Relaxed structures from a DFT study of interstitial W in As2Te3 (C2/m)

They can include metastable forms and reference structures, such as a clean host or a free molecule. Learned potentials proposed many of the starting structures, and made any amorphous part.

A periodic cell (As20Te30W, charge -4), relaxed in HSE06:
51
Lattice="-0.8559 0 9.9521 7.3066 -10.0542 0.0239 7.3066 10.0542 0.0239" pbc="T T T"
Te 5.552 -1.987 0.197
Te 5.57 -6.081 0.377
Te 5.429 1.905 0.378
Te 12.439 -0.001 0.577
Te 4.565 6.038 0.788
As 2.871 1.729 1.265
As 9.178 -4.273 1.384
As 2.851 -2.102 1.351
As 10.031 4.142 1.497
W 7.901 -2.123 1.58
As 9.39 -0.073 1.951
Te 7.534 8.03 2.26
Te 7.577 3.985 2.574
Te 7.411 -8.063 2.69
Te 7.003 0.056 2.991
Te 6.364 -3.781 3.261
Te 3.465 0.04 3.316
Te 4.404 4.082 3.437
Te 3.21 -3.933 3.499
Te 11.437 2.046 3.623
As 9.227 -5.181 3.681
Te 11.663 -2.028 3.65
As 9.101 -2.651 3.909
As 0.919 -0.053 3.973
As 7.904 6.105 4.041
As 9.194 2.03 5.037
As 5.275 -6.38 5.516
As 5.962 -2.041 5.707
As 12.421 -0.171 5.665
As 5.356 2.384 5.717
As 5.158 6.15 5.797
Te 3.418 -1.9 6.212
Te 10.111 4.034 6.52
Te 9.896 -0.05 6.574
Te 2.849 2.113 6.568
Te 10.006 -4.097 6.764
Te 6.328 -8.154 7.149
Te 6.525 -4.19 7.221
Te 6.504 0.389 7.286
Te 6.204 8.093 7.265
Te 6.306 4.184 7.371
As 3.864 0.09 8.26
As 4.141 -4.123 8.585
As 3.345 4.054 8.625
As 10.83 1.909 8.863
As 10.68 -2.05 9.007
Te 7.994 -1.838 9.133
Te 8.048 -6.204 9.423
Te 1.195 -0.046 9.414
Te 8.561 5.995 9.571
Te 8.247 1.978 9.842

A periodic cell (As20Te30W, charge +4), relaxed in DD-RSH-CAM:
51
Lattice="-0.8559 0 9.9521 7.3066 -10.0542 0.0239 7.3066 10.0542 0.0239" pbc="T T T"
Te 5.604 6.029 0.179
Te 5.305 1.96 0.317
Te 5.395 -5.978 0.387
Te 5.404 -2.116 0.379
Te 12.757 0.181 0.376
As 10.486 -3.852 1.218
As 2.848 -2.214 1.408
As 10.139 0.237 1.373
As 2.772 1.728 1.432
As 10.142 4.026 1.434
Te 7.558 -0.018 2.644
Te 7.43 3.989 2.666
Te 7.568 7.912 2.703
Te 7.703 -4.026 2.859
Te 7.536 -8.286 3.032
Te 11.578 -1.521 3.332
Te 3.747 -0.107 3.325
Te 3.599 -4.081 3.377
Te 10.865 2.064 3.479
Te 3.634 3.857 3.533
W 10.248 -3.587 3.831
As 8.347 1.999 4.18
As 8.427 5.902 4.249
As 1.303 -0.29 4.301
As 8.221 -2.031 4.385
As 8.643 -6.606 4.774
As 4.962 1.913 5.61
As 5.223 -2.016 5.738
As 4.928 6.143 5.685
As 5.392 -5.982 5.787
As 12.603 0.17 5.778
Te 9.79 -3.839 6.604
Te 2.753 -2.062 6.606
Te 10.187 4.05 6.556
Te 10.135 0.085 6.687
Te 2.494 1.904 6.689
Te 6.011 4.033 6.908
Te 6.205 8.072 7.043
Te 6.096 0.027 7.202
Te 6.256 -3.952 7.287
Te 6.319 -7.909 7.392
As 3.613 -4.097 8.526
As 11.007 -1.714 8.568
As 3.568 -0.263 8.642
As 10.925 2.133 8.573
As 3.591 3.943 8.657
Te 0.997 -0.142 9.64
Te 8.339 2.091 9.572
Te 8.37 5.957 9.625
Te 8.501 -1.91 9.678
Te 8.422 -5.859 9.927

A periodic cell (As20Te30W, charge +3, net moment 1 μB), relaxed in DD-RSH-CAM:
51
Lattice="-0.8559 0 9.9521 7.3066 -10.0542 0.0239 7.3066 10.0542 0.0239" pbc="T T T"
Te 5.579 6.04 0.172
Te 5.391 -2.087 0.34
Te 5.387 -5.968 0.386
Te 12.749 0.159 0.36
Te 5.296 1.955 0.357
As 10.443 -3.863 1.183
As 2.852 -2.156 1.414
As 10.16 0.208 1.374
As 2.754 1.797 1.435
As 10.143 4.039 1.439
Te 7.513 -0.056 2.62
Te 7.427 3.989 2.693
Te 7.588 7.914 2.715
Te 7.487 -8.233 2.982
Te 7.658 -4.19 2.95
Te 3.712 -0.071 3.324
Te 3.623 -4.073 3.385
Te 11.711 -1.534 3.402
Te 10.859 2.043 3.448
Te 3.64 3.875 3.534
W 10.233 -3.527 3.774
As 8.341 1.954 4.165
As 1.267 -0.225 4.291
As 8.458 5.902 4.27
As 8.224 -2.074 4.372
As 8.57 -6.468 4.648
As 5.02 6.063 5.593
As 5.23 -2.011 5.745
As 5.028 1.945 5.701
As 5.356 -5.982 5.8
As 12.623 0.158 5.796
Te 9.898 -3.872 6.539
Te 2.745 -2.041 6.598
Te 10.148 4.034 6.561
Te 10.135 0.087 6.662
Te 2.545 1.966 6.7
Te 6.202 8.056 7.032
Te 6.127 0.013 7.235
Te 6.072 3.895 7.16
Te 6.248 -3.957 7.289
Te 6.305 -7.895 7.41
As 3.586 -4.071 8.535
As 11.009 -1.738 8.527
As 3.531 -0.2 8.612
As 10.926 2.127 8.576
As 3.612 3.897 8.636
Te 8.479 -1.92 9.629
Te 0.974 -0.114 9.647
Te 8.356 2.053 9.61
Te 8.351 5.974 9.64
Te 8.376 -5.872 9.886

A periodic cell (As20Te30W, charge +2, net moment 2 μB), relaxed in DD-RSH-CAM:
51
Lattice="-0.8559 0 9.9521 7.3066 -10.0542 0.0239 7.3066 10.0542 0.0239" pbc="T T T"
Te 5.261 -2.033 0.225
Te 5.344 -5.967 0.326
Te 5.346 1.9 0.324
Te 12.849 0.044 0.501
Te 5.541 5.952 0.47
W 10.951 -2.032 0.801
As 2.762 -2.031 1.362
As 2.814 1.894 1.369
As 10.119 4.097 1.393
As 9.97 -4.331 1.521
As 9.978 0.269 1.523
Te 7.494 4.028 2.844
Te 7.508 8.024 2.827
Te 7.496 -8.086 2.85
Te 7.676 -3.959 2.867
Te 7.677 -0.108 2.86
Te 3.674 -4.036 3.25
Te 3.678 -0.027 3.252
Te 10.958 1.96 3.383
Te 3.658 4.033 3.351
Te 11.351 -2.029 3.537
As 1.262 -0.048 4.263
As 8.565 6.04 4.285
As 8.557 -6.184 4.383
As 8.799 -2.032 4.361
As 8.545 2.119 4.377
As 5.263 -2.031 5.727
As 12.668 -0.013 5.73
As 5.353 6.007 5.704
As 5.382 -6.068 5.78
As 5.372 2.007 5.769
Te 2.859 2.099 6.442
Te 2.733 -2.031 6.453
Te 10.174 3.893 6.463
Te 10.187 -3.975 6.714
Te 10.193 -0.081 6.711
Te 6.551 8.02 6.991
Te 6.325 -8.045 7.311
Te 6.265 -3.988 7.262
Te 6.262 -0.07 7.255
Te 6.319 3.98 7.301
As 11.061 -2.027 8.398
As 3.515 -4.058 8.513
As 3.514 -0.006 8.511
As 10.988 1.953 8.646
As 3.682 4.035 8.619
Te 8.344 -6.024 9.594
Te 0.981 0.019 9.57
Te 8.346 1.957 9.595
Te 8.288 5.976 9.594
Te 7.728 -2.025 9.704

A periodic cell (As20Te30W, charge +1, net moment 1 μB), relaxed in DD-RSH-CAM:
51
Lattice="-0.8559 0 9.9521 7.3066 -10.0542 0.0239 7.3066 10.0542 0.0239" pbc="T T T"
Te 5.423 -6.053 0.345
Te 5.427 -2.007 0.39
Te 12.744 0.067 0.371
Te 5.408 1.976 0.368
Te 5.335 6.018 0.396
As 10.104 -3.957 1.072
As 2.897 -2.078 1.429
As 10.201 4.026 1.393
As 10.258 0.053 1.543
As 2.867 1.874 1.477
Te 7.482 8.042 2.629
Te 7.041 -3.851 2.654
Te 7.52 0.053 2.723
Te 7.485 4.008 2.663
Te 7.58 -7.974 2.806
Te 3.646 -0.005 3.38
Te 10.966 1.997 3.436
Te 3.579 -4.022 3.453
Te 11.294 -1.901 3.464
W 9.553 -3.911 3.558
Te 3.932 3.891 3.579
As 1.133 -0.032 4.173
As 8.463 2.044 4.216
As 8.373 6.043 4.178
As 7.866 -2.084 4.341
As 8.78 -6.198 4.515
As 5.437 -6.056 5.797
As 5.27 -2.003 5.827
As 12.633 -0.044 5.76
As 5.201 2.045 5.829
As 5.35 6 5.777
Te 10.089 -3.958 6.358
Te 10.149 -0.022 6.647
Te 10.238 4.028 6.556
Te 2.762 -2.014 6.669
Te 2.747 1.928 6.755
Te 6.325 -8.078 7.311
Te 6.347 -4.002 7.267
Te 6.266 -0.032 7.333
Te 6.231 4.013 7.337
Te 6.258 8.038 7.296
As 3.55 -0.067 8.545
As 10.891 2.053 8.527
As 3.693 -4.021 8.591
As 10.952 -1.823 8.596
As 3.606 3.879 8.651
Te 8.355 -1.896 9.568
Te 8.396 2.013 9.642
Te 8.452 6.006 9.645
Te 8.339 -6.044 9.659
Te 1.051 -0.016 9.653

A periodic cell (As20Te30W), relaxed in DD-RSH-CAM:
51
Lattice="-0.8559 0 9.9521 7.3066 -10.0542 0.0239 7.3066 10.0542 0.0239" pbc="T T T"
Te 5.43 -6.064 0.327
Te 12.765 0.034 0.335
Te 5.523 -1.978 0.387
Te 5.414 2.018 0.368
Te 5.159 6.018 0.495
As 9.925 -4.059 1.134
As 10.206 4.004 1.31
As 2.873 1.824 1.424
As 2.993 -2.1 1.451
As 10.315 0.036 1.603
Te 7.584 8.07 2.637
Te 7.515 4.022 2.711
Te 7.582 -8.058 2.76
Te 6.973 -3.704 2.751
Te 7.585 0.102 2.815
Te 11.366 -1.968 3.366
Te 3.718 0.049 3.36
Te 11.06 2.039 3.434
Te 3.621 -4.014 3.502
W 9.474 -3.891 3.592
Te 3.946 3.968 3.654
As 1.218 -0.024 4.191
As 8.41 6.061 4.195
As 8.562 2.103 4.266
As 8.714 -6.183 4.407
As 7.895 -2.008 4.458
As 12.295 -0.22 5.469
As 5.574 -6.095 5.831
As 5.282 -2.003 5.847
As 5.162 2.115 5.817
As 5.281 5.978 5.788
Te 10.019 -3.942 6.389
Te 10.347 4.044 6.547
Te 2.78 -1.978 6.679
Te 9.96 -0.03 6.692
Te 2.715 1.957 6.774
Te 6.322 -8.188 7.245
Te 6.182 8.124 7.157
Te 6.401 -3.982 7.303
Te 6.263 0.004 7.324
Te 6.193 4.037 7.357
As 10.952 1.975 8.445
As 3.606 -0.055 8.531
As 3.774 -4.064 8.586
As 10.921 -1.885 8.62
As 3.518 3.886 8.67
Te 8.224 -6.132 9.559
Te 8.418 2.015 9.636
Te 8.505 6.04 9.628
Te 8.331 -1.906 9.655
Te 1.097 -0.045 9.668

A periodic cell (As20Te30W, charge +3, net moment 1 μB), relaxed in DD-RSH-CAM:
51
Lattice="-0.8559 0 9.9521 7.3066 -10.0542 0.0239 7.3066 10.0542 0.0239" pbc="T T T"
Te 5.555 6.026 0.185
Te 5.289 1.959 0.348
Te 5.377 -5.977 0.399
Te 5.402 -2.106 0.36
Te 12.758 0.17 0.36
As 10.413 -3.842 1.202
As 2.842 -2.181 1.411
As 10.162 0.222 1.385
As 2.761 1.791 1.444
As 10.13 4.045 1.434
Te 7.536 -0.017 2.62
Te 7.411 3.995 2.669
Te 7.583 7.921 2.703
Te 7.635 -4.103 2.933
Te 7.521 -8.259 3.044
Te 3.734 -0.089 3.305
Te 3.6 -4.077 3.382
Te 11.662 -1.517 3.385
Te 10.856 2.072 3.451
Te 3.647 3.89 3.546
W 10.216 -3.514 3.791
As 8.338 1.99 4.165
As 8.43 5.903 4.249
As 1.302 -0.266 4.305
As 8.197 -2.035 4.364
As 8.648 -6.572 4.765
As 4.954 6.076 5.584
As 5.228 -2.023 5.739
As 5.011 1.935 5.687
As 5.376 -5.982 5.799
As 12.617 0.168 5.791
Te 9.854 -3.855 6.557
Te 2.756 -2.065 6.614
Te 10.165 4.037 6.56
Te 10.137 0.09 6.678
Te 2.509 1.92 6.681
Te 6.178 8.068 7.003
Te 6.063 3.871 7.141
Te 6.107 0.012 7.221
Te 6.253 -3.956 7.296
Te 6.309 -7.902 7.407
As 3.595 -4.096 8.538
As 11.005 -1.735 8.54
As 3.541 -0.251 8.639
As 10.918 2.132 8.575
As 3.625 3.928 8.655
Te 8.477 -1.898 9.638
Te 8.352 2.066 9.599
Te 8.349 5.966 9.622
Te 0.98 -0.115 9.65
Te 8.38 -5.859 9.911

A periodic cell (As20Te30W, charge -4), relaxed in DD-RSH-CAM:
51
Lattice="-0.8559 0 9.9521 7.3066 -10.0542 0.0239 7.3066 10.0542 0.0239" pbc="T T T"
Te 5.413 -6.128 0.193
Te 5.471 -1.904 0.152
Te 5.185 2.081 0.338
Te 12.583 -0.146 0.408
Te 5.119 6.056 0.365
As 2.611 2.021 1.183
As 10.129 4.101 1.252
As 9.867 -4.052 1.369
As 2.999 -1.979 1.497
As 10.305 0.252 1.732
Te 7.257 -3.959 2.442
W 9.295 -1.855 2.504
Te 7.41 -8.209 2.888
Te 7.71 4.072 2.946
Te 7.843 8.058 2.924
Te 7.416 0.229 3.022
Te 3.934 -4.068 3.277
Te 3.878 0.077 3.277
Te 3.358 4.101 3.275
Te 11.686 -2.237 3.504
Te 11.387 2.057 3.612
As 8.168 -5.892 4.061
As 1.52 0.055 4.382
As 8.875 6.018 4.393
As 8.816 2.181 4.486
As 8.271 -1.612 4.718
As 12.253 -0.341 5.511
As 4.863 5.954 5.551
As 5.254 -6.494 5.7
As 5.344 -1.848 5.659
As 5.565 2.28 5.875
Te 2.969 2.097 6.316
Te 2.804 -1.99 6.536
Te 9.797 -0.099 6.469
Te 9.751 -4.018 6.593
Te 10.114 3.955 6.574
Te 6.039 7.831 7.034
Te 6.2 -3.874 7.097
Te 6.214 -8.362 7.282
Te 6.2 0.11 7.277
Te 6.469 4.017 7.61
As 3.772 -3.913 8.425
As 3.49 0.082 8.417
As 10.592 -2.132 8.606
As 3.485 4.061 8.573
As 10.901 1.912 8.682
Te 8.195 -6.357 9.262
Te 8.021 -2.036 9.62
Te 0.968 -0.182 9.596
Te 8.251 1.952 9.69
Te 8.358 6.064 9.676

A periodic cell (As20Te30W, charge -3, net moment 1 μB), relaxed in DD-RSH-CAM:
51
Lattice="-0.8559 0 9.9521 7.3066 -10.0542 0.0239 7.3066 10.0542 0.0239" pbc="T T T"
Te 5.353 2.14 0.35
W 7.648 -3.998 0.429
Te 5.611 -1.996 0.366
Te 12.622 -0.061 0.453
Te 4.86 5.975 0.497
Te 5.753 -6.093 0.589
As 3.038 -2.172 1.292
As 2.855 1.822 1.384
As 10.442 4.159 1.444
As 10.098 0.1 1.464
As 9.544 -4.277 1.846
Te 7.483 4.112 2.496
Te 7.36 0.266 2.608
Te 7.466 7.992 2.563
Te 7.507 -8.229 2.857
Te 6.983 -3.756 3.11
Te 10.645 -2.01 3.357
Te 3.716 -0.089 3.363
Te 10.896 2.104 3.428
Te 3.574 -3.962 3.463
Te 3.756 3.87 3.598
As 8.388 2.195 4.126
As 8.304 6.03 4.101
As 8.179 -1.66 4.217
As 1.227 -0.223 4.169
As 8.59 -6.481 4.468
As 4.962 2.2 5.392
As 12.505 -0.262 5.677
As 5.119 6.055 5.656
As 5.742 -6.303 5.924
As 5.793 -1.643 6.021
Te 3.221 -1.97 6.539
Te 2.583 1.896 6.54
Te 10.529 4.049 6.537
Te 9.926 -3.958 6.627
Te 10.055 0.055 6.633
Te 6.115 4.016 6.975
Te 6.386 -8.442 7.243
Te 6.234 7.919 7.185
Te 6.494 0.414 7.397
Te 6.538 -3.991 7.488
As 3.819 -3.933 8.31
As 3.824 0.21 8.453
As 10.959 1.842 8.529
As 3.361 4.151 8.559
As 10.692 -2.171 8.702
Te 8.093 -6.282 9.455
Te 8.129 -1.776 9.548
Te 8.572 6.013 9.488
Te 1.239 -0.058 9.552
Te 8.486 2.179 9.599

A periodic cell (As20Te30W, charge +2), relaxed in DD-RSH-CAM:
51
Lattice="-0.8559 0 9.9521 7.3066 -10.0542 0.0239 7.3066 10.0542 0.0239" pbc="T T T"
Te 5.366 -2.032 0.184
Te 5.331 -5.979 0.316
Te 5.33 1.923 0.322
Te 12.874 0.108 0.628
Te 5.566 5.881 0.602
W 11.052 -2.032 0.771
As 2.779 1.967 1.343
As 10.092 4.032 1.367
As 9.915 -4.214 1.494
As 2.834 -2.031 1.459
As 9.917 0.147 1.493
Te 7.669 8.021 2.873
Te 7.571 -8.018 2.976
Te 7.721 -3.928 3.012
Te 7.724 -0.137 3.01
Te 7.576 3.956 2.98
Te 11.113 1.809 3.234
Te 3.8 4.18 3.212
Te 3.765 -4.099 3.276
Te 3.757 0.042 3.284
Te 11.446 -2.034 3.544
As 1.364 -0.002 4.357
As 8.684 5.99 4.388
As 8.739 -6.114 4.474
As 8.956 -2.028 4.499
As 8.748 2.054 4.472
As 5.171 -6.119 5.632
As 5.047 -2.023 5.601
As 5.182 2.049 5.636
As 12.528 -0.001 5.683
As 5.222 5.99 5.661
Te 2.592 -2.029 6.537
Te 2.722 2.1 6.457
Te 10.015 3.898 6.478
Te 10.038 -3.991 6.774
Te 10.035 -0.067 6.766
Te 6.144 -4.044 7.049
Te 6.155 -0.019 7.061
Te 6.316 8.02 7.052
Te 6.232 -8.03 7.262
Te 6.232 3.966 7.263
As 11.006 -2.026 8.343
As 3.518 -4.015 8.532
As 3.524 -0.039 8.543
As 11.039 1.925 8.711
As 3.722 4.063 8.675
Te 8.095 -2.047 9.092
Te 8.326 -5.974 9.6
Te 0.999 0.007 9.625
Te 8.333 1.914 9.605
Te 8.302 5.989 9.653

A periodic cell (As20Te30W, net moment 2 μB), relaxed in DD-RSH-CAM:
51
Lattice="-0.8559 0 9.9521 7.3066 -10.0542 0.0239 7.3066 10.0542 0.0239" pbc="T T T"
Te 5.443 -6.056 0.345
Te 5.514 -2.001 0.365
Te 12.786 0.068 0.364
Te 5.418 1.991 0.371
Te 5.232 6.038 0.471
As 10 -3.954 1.108
As 10.212 4.029 1.339
As 2.948 -2.081 1.445
As 2.892 1.866 1.488
As 10.319 0.086 1.595
Te 7.472 4.003 2.622
Te 7.581 8.094 2.565
Te 7.553 0.071 2.7
Te 7.593 -7.999 2.825
Te 6.941 -3.899 2.783
Te 11.428 -1.977 3.439
Te 3.708 -0.001 3.379
Te 10.979 2.023 3.447
Te 3.537 -4.026 3.505
W 9.502 -3.899 3.611
Te 3.935 3.91 3.586
As 8.324 6.048 4.141
As 1.205 -0.034 4.186
As 8.46 2.065 4.202
As 7.901 -2.046 4.34
As 8.779 -6.215 4.521
As 12.422 -0.19 5.571
As 5.257 5.979 5.749
As 5.514 -6.057 5.801
As 5.345 -1.999 5.834
As 5.123 2.077 5.834
Te 10.005 -3.944 6.402
Te 10.297 4.025 6.546
Te 2.824 -2.001 6.663
Te 10.041 -0.029 6.681
Te 2.672 1.942 6.785
Te 6.322 -8.131 7.237
Te 6.197 8.037 7.188
Te 6.403 -4.001 7.29
Te 6.282 0.008 7.323
Te 6.172 4.019 7.339
As 10.966 2.04 8.484
As 3.755 -3.995 8.587
As 10.918 -1.817 8.617
As 3.584 -0.087 8.553
As 3.562 3.897 8.686
Te 8.324 -1.873 9.592
Te 8.484 6.036 9.621
Te 8.293 -6.064 9.699
Te 1.079 -0.031 9.667
Te 8.445 2.002 9.656

A periodic cell (As20Te30W, charge +3, net moment 3 μB), relaxed in DD-RSH-CAM:
51
Lattice="-0.8559 0 9.9521 7.3066 -10.0542 0.0239 7.3066 10.0542 0.0239" pbc="T T T"
Te 5.343 -2.032 0.228
Te 5.374 -5.954 0.362
Te 5.375 1.893 0.362
Te 12.925 0.039 0.505
Te 5.619 5.953 0.479
W 11.084 -2.032 0.809
As 2.838 -2.03 1.413
As 2.829 1.895 1.373
As 10.134 4.099 1.394
As 10.024 -4.314 1.523
As 10.023 0.249 1.526
Te 7.473 -8.095 2.779
Te 7.474 4.037 2.777
Te 7.525 8.021 2.779
Te 7.69 -3.951 2.879
Te 7.689 -0.114 2.878
Te 3.663 -4.052 3.316
Te 3.66 -0.009 3.323
Te 10.979 1.928 3.405
Te 3.674 4.064 3.385
Te 11.36 -2.031 3.546
As 1.195 -0.029 4.236
As 8.518 -6.173 4.328
As 8.52 2.112 4.323
As 8.507 6.02 4.263
As 8.847 -2.03 4.394
As 5.168 -2.03 5.646
As 5.322 -6.102 5.729
As 5.322 2.038 5.724
As 12.666 -0.006 5.829
As 5.357 6 5.803
Te 2.828 2.114 6.481
Te 10.132 3.877 6.501
Te 10.131 -4.08 6.643
Te 2.706 -2.03 6.564
Te 10.133 0.022 6.64
Te 6.235 -4.014 7.134
Te 6.237 -0.047 7.131
Te 6.332 -8.022 7.327
Te 6.333 3.958 7.321
Te 6.145 8.023 7.407
As 10.726 -2.028 8.219
As 3.552 -4.015 8.485
As 3.555 -0.046 8.489
As 11.043 2.027 8.743
As 3.735 3.961 8.712
Te 7.985 -2.031 9.326
Te 8.394 -6.027 9.613
Te 1.051 0.003 9.585
Te 8.393 1.961 9.616
Te 8.356 5.992 9.609

A periodic cell (As20Te30W, charge +4), relaxed in DD-RSH-CAM:
51
Lattice="-0.8559 0 9.9521 7.3066 -10.0542 0.0239 7.3066 10.0542 0.0239" pbc="T T T"
Te 5.386 -2.011 0.297
Te 5.399 6.04 0.33
Te 5.399 -5.856 0.441
Te 12.711 -0.005 0.351
Te 5.402 1.836 0.444
As 2.79 -2.011 1.339
As 10.269 -4.28 1.37
As 10.272 0.257 1.367
As 2.796 1.856 1.386
As 10.101 4.174 1.405
W 9.026 -2.01 2.038
Te 7.352 -8.094 2.479
Te 7.352 4.072 2.476
Te 7.38 8.042 2.514
Te 7.322 -3.853 2.967
Te 7.319 -0.165 2.961
Te 3.474 4.063 3.334
Te 3.43 -4.059 3.417
Te 3.431 0.036 3.418
Te 10.786 1.968 3.354
Te 11.154 -2.013 3.583
As 8.261 -6.107 4.038
As 8.267 2.084 4.031
As 0.898 -0.004 4.061
As 8.206 6.034 4.085
As 9.202 -2.01 5.303
As 5.416 -2.009 5.719
As 5.362 -6.042 5.759
As 5.368 2.022 5.764
As 5.325 6.008 5.834
As 12.628 0.027 5.856
Te 2.907 -2.008 6.502
Te 2.887 2.065 6.584
Te 10.189 3.97 6.61
Te 10.086 -4.124 6.671
Te 10.086 0.104 6.674
Te 6.342 -4.023 7.243
Te 6.345 0 7.246
Te 6.285 -8.039 7.331
Te 6.288 4.017 7.338
Te 6.31 8.045 7.294
As 3.621 -3.919 8.489
As 3.623 -0.105 8.489
As 10.906 -2.009 8.623
As 10.98 2.314 8.699
As 3.67 3.718 8.678
Te 8.19 -2.019 9.359
Te 1.064 -0.043 9.528
Te 8.368 6.074 9.55
Te 8.373 -6.043 9.602
Te 8.372 2.022 9.598

A periodic cell (As20Te30W, charge +2), relaxed in DD-RSH-CAM:
51
Lattice="-0.8559 0 9.9521 7.3066 -10.0542 0.0239 7.3066 10.0542 0.0239" pbc="T T T"
Te 5.317 -1.981 0.34
Te 12.899 0.056 0.313
Te 5.437 6.009 0.28
Te 5.315 -5.919 0.377
Te 5.251 1.926 0.426
As 10.037 4.078 1.32
As 2.677 1.961 1.356
As 10.387 -4.249 1.477
As 2.819 -2.007 1.475
As 10.553 0.239 1.491
W 9.555 -1.974 2.341
Te 7.406 -3.903 2.465
Te 7.318 3.992 2.547
Te 7.354 8.064 2.45
Te 7.25 -7.985 2.568
Te 7.444 -0.082 2.859
Te 3.401 -4.042 3.41
Te 3.341 0.048 3.435
Te 10.905 2.048 3.472
Te 3.462 4.065 3.481
Te 11.652 -2.267 3.763
As 8.184 -5.92 4.044
As 0.819 0.04 4.074
As 8.362 2.101 4.149
As 8.18 6.015 4.065
As 8.498 -1.767 4.628
As 12.355 -0.254 5.507
As 5.523 -5.999 5.827
As 5.322 -1.959 5.786
As 5.494 2.029 5.904
As 5.399 5.797 5.895
Te 9.896 -0.172 6.398
Te 2.953 2.066 6.492
Te 10.297 3.986 6.54
Te 10.154 -4.106 6.625
Te 2.799 -1.985 6.558
Te 6.194 8.022 7.126
Te 6.291 -3.923 7.297
Te 6.305 -0.039 7.398
Te 6.481 -7.814 7.515
Te 6.344 3.9 7.631
As 10.71 -2.158 8.444
As 3.552 -3.936 8.458
As 3.536 -0.024 8.543
As 11.223 2.198 8.622
As 3.578 3.889 8.591
Te 8.162 -2.08 9.55
Te 8.241 -5.907 9.648
Te 0.983 0.013 9.581
Te 8.332 6.065 9.582
Te 8.427 1.835 9.702

A periodic cell (As20Te30W, charge -1, net moment 1 μB), relaxed in DD-RSH-CAM:
51
Lattice="-0.8559 0 9.9521 7.3066 -10.0542 0.0239 7.3066 10.0542 0.0239" pbc="T T T"
Te 5.347 -6.118 0.315
Te 5.506 -1.979 0.358
Te 5.476 2.016 0.35
Te 12.234 0.011 0.491
Te 4.954 6.121 0.538
W 8.024 -2.2 1.336
As 2.911 1.91 1.293
As 2.702 -1.913 1.404
As 9.444 -4.327 1.559
As 9.457 -0.043 1.602
As 10.214 4.125 1.558
Te 6.872 -4.404 2.507
Te 7.629 8.141 2.771
Te 7.713 -7.946 3.016
Te 7.636 4.038 2.995
Te 3.752 0.034 3.229
Te 3.664 -3.94 3.37
Te 7.378 -0.427 3.394
Te 11.263 2.114 3.422
Te 11.677 -1.801 3.513
Te 4.198 4.002 3.508
As 9.095 -2.394 3.761
As 1.401 0.05 4.381
As 8.549 6.126 4.411
As 9.052 -6.197 4.584
As 8.955 2.267 4.651
As 5.033 -6.165 5.5
As 5.205 2.387 5.464
As 5.227 6.256 5.587
As 12.516 -0.01 5.726
As 5.31 -2.058 5.784
Te 2.695 2.105 6.383
Te 10.009 -0.004 6.541
Te 9.81 4.054 6.488
Te 10.092 -3.966 6.592
Te 2.824 -1.978 6.565
Te 6.202 -4.18 7.121
Te 6.121 -7.891 7.208
Te 6.308 0.038 7.244
Te 6.255 4.132 7.171
Te 6.255 8.121 7.232
As 3.946 0.015 8.568
As 10.546 1.816 8.631
As 3.549 4.289 8.557
As 3.677 -4.077 8.661
As 10.863 -1.992 8.727
Te 8.08 -2.139 8.865
Te 8.254 -6.053 9.469
Te 1.111 0.071 9.572
Te 8.028 1.922 9.717
Te 8.399 6.025 9.651

A periodic cell (As20Te30W, charge -2), relaxed in DD-RSH-CAM:
51
Lattice="-0.8559 0 9.9521 7.3066 -10.0542 0.0239 7.3066 10.0542 0.0239" pbc="T T T"
Te 5.601 -5.915 0.345
Te 5.524 -1.981 0.311
Te 12.709 -0.009 0.298
Te 4.964 6.087 0.526
Te 5.082 1.919 0.652
As 9.758 -4.039 1.27
As 10.293 4.102 1.326
As 2.896 -2.045 1.441
As 10.289 0.2 1.509
As 2.389 1.801 1.537
Te 7.618 3.97 2.336
Te 7.547 7.908 2.306
Te 6.988 -8.254 2.561
Te 7.43 0.017 2.935
Te 6.917 -3.934 3.297
Te 3.502 -3.984 3.448
Te 11.577 -2.101 3.432
Te 3.211 0.056 3.543
Te 10.935 2.008 3.466
Te 4.487 4.274 3.632
W 9.574 -3.93 3.826
As 9.29 -6.4 3.863
As 0.601 -0.144 4.038
As 8.287 5.969 4.004
As 8.404 2.131 4.156
As 8.46 -1.776 4.733
As 12.247 -0.418 5.492
As 6.093 -1.98 5.585
As 5.772 -6.001 5.831
As 5.249 2.189 5.867
As 5.311 5.891 5.983
Te 10.527 4.051 6.446
Te 10.042 -4.103 6.526
Te 3.031 -1.927 6.523
Te 9.797 -0.091 6.56
Te 2.696 2.116 6.637
Te 6.504 -8.08 7.345
Te 6.56 -3.929 7.338
Te 6.147 8.134 7.324
Te 6.454 0.149 7.382
Te 6.219 3.956 7.582
As 3.759 -3.796 8.336
As 10.682 -1.942 8.557
As 3.593 -0.131 8.552
As 11.263 2.229 8.603
As 3.42 3.757 8.823
Te 8.101 -6.144 9.636
Te 8.154 -1.91 9.639
Te 0.957 -0.121 9.566
Te 8.508 6.056 9.576
Te 8.527 2.067 9.653

A periodic cell (As20Te30W, charge -3, net moment 1 μB), relaxed in DD-RSH-CAM:
51
Lattice="-0.8559 0 9.9521 7.3066 -10.0542 0.0239 7.3066 10.0542 0.0239" pbc="T T T"
Te 5.27 -1.999 0.307
Te 12.94 0.037 0.262
Te 5.293 -5.99 0.366
Te 5.604 5.991 0.399
Te 5.315 1.85 0.595
As 10.022 4.031 1.23
As 10.449 -4.121 1.45
As 10.514 0.154 1.418
As 2.757 -1.98 1.486
As 2.6 2.016 1.467
W 9.375 -1.956 2.127
Te 7.216 -3.775 2.304
Te 7.251 3.927 2.571
Te 7.301 8.024 2.58
Te 7.256 -7.999 2.709
Te 7.407 -0.153 2.722
Te 3.344 -4.049 3.423
Te 10.895 1.918 3.43
Te 3.306 0.054 3.482
Te 3.401 4.166 3.495
Te 11.366 -2.173 3.896
As 0.761 0.055 4.112
As 8.328 1.922 4.066
As 8.137 5.963 4.081
As 8.347 -5.041 4.337
As 8.787 -2.574 4.589
As 12.441 -0.12 5.497
As 5.43 -6.028 5.748
As 5.416 -1.963 5.805
As 5.315 5.734 5.825
As 5.396 2.055 5.88
Te 2.894 -1.967 6.524
Te 10.209 3.959 6.469
Te 2.884 2.102 6.6
Te 10.1 -0.035 6.661
Te 10.223 -4.187 6.918
Te 6.297 8.003 6.948
Te 6.314 -4.002 7.292
Te 6.393 -7.884 7.365
Te 6.366 -0.004 7.373
Te 6.427 3.875 7.543
As 11.01 2.049 8.436
As 3.589 -3.977 8.531
As 10.953 -1.957 8.489
As 3.531 0.044 8.574
As 3.668 3.896 8.739
Te 8.271 -1.991 9.356
Te 0.99 0.023 9.569
Te 8.348 1.88 9.554
Te 8.315 6.071 9.569
Te 8.354 -5.887 9.658
